Na4Ba2SrCaBi4 (C2/m)

This crystal was built from Li2BaSrBi2 (P-3m1) by replacing 50% of the Sr by Ca in an ordered pattern, then replacing Li by Na.

How was it computed?
Structure relaxed by r2SCAN in our DFT code. Also run on that structure: r2SCAN+SOC (our DFT code). Relaxed separately: the hybrid HSE06 (our DFT code) and PBEsol (our DFT code).

Computing times, on virtual CPUs of a shared AMD EPYC server
Method | k-points | One run
r2SCAN (our DFT code) | 6×4×6 | 3.1 min on 2 CPUs
PBEsol (our DFT code) | 6×4×6 | 2.4 min on 1 CPU
r2SCAN+SOC (our DFT code) | 6×4×6 | 7.1 min on 6 CPUs
DD-RSH-CAM (VASP) | 4×2×4 | not given
HSE06 (our DFT code) | 6×4×6 | 2.1 min on 12 CPUs
One run is the wall time to compute the 12-atom cell from scratch, at fixed geometry with those k-points, plus any analysis of its bands, orbitals and charges, which differs between methods. One run of DD-RSH-CAM (VASP) leaves out the run for its permittivity.

Where are the atoms?
The crystal is monoclinic, C2/m (No. 12), with a = 19.215 Å, b = 5.283 Å, c = 9.153 Å, β = 118.4°. Its sites are Na 4i (0.0922, 0, 0.427), 4i (0.4020, 0, 0.071); Ca 2d (0, 1/2, 1/2); Sr 2a (0, 0, 0); Ba 4i (0.2514, 0, 0.256); Bi 4i (0.1167, 0, 0.781), 4i (0.6165, 0, 0.286).

What does the calculation predict?
Band gap (eV): r2SCAN gives 0.51, HSE06 gives 0.51, PBEsol gives 0.00, r2SCAN+SOC gives 0.07
Formation energy (eV/atom): r2SCAN gives −0.878, HSE06 gives −0.822, PBEsol gives −0.715
Volume per atom (Å³): r2SCAN gives 34.06, HSE06 gives 34.05, PBEsol gives 32.94
Bulk modulus (GPa): PBEsol gives 27
Harmonic-mean electron mass (m_e): HSE06 gives 0.061
Harmonic-mean hole mass (m_e): r2SCAN gives 0.13, HSE06 gives 0.11
Shear modulus (GPa): PBEsol gives 18
Debye temperature from elasticity (K): PBEsol gives 187

In r2SCAN the gap is indirect; the valence edge is mainly Bi p; the conduction edge is mainly Na s and Ba d. The machine-learned potential SevenNet-0 disagrees on the Debye temperature from elasticity, giving 138 K.

What is known of its stability?
At 0 K, PBEsol finds no imaginary vibration at the zone centre.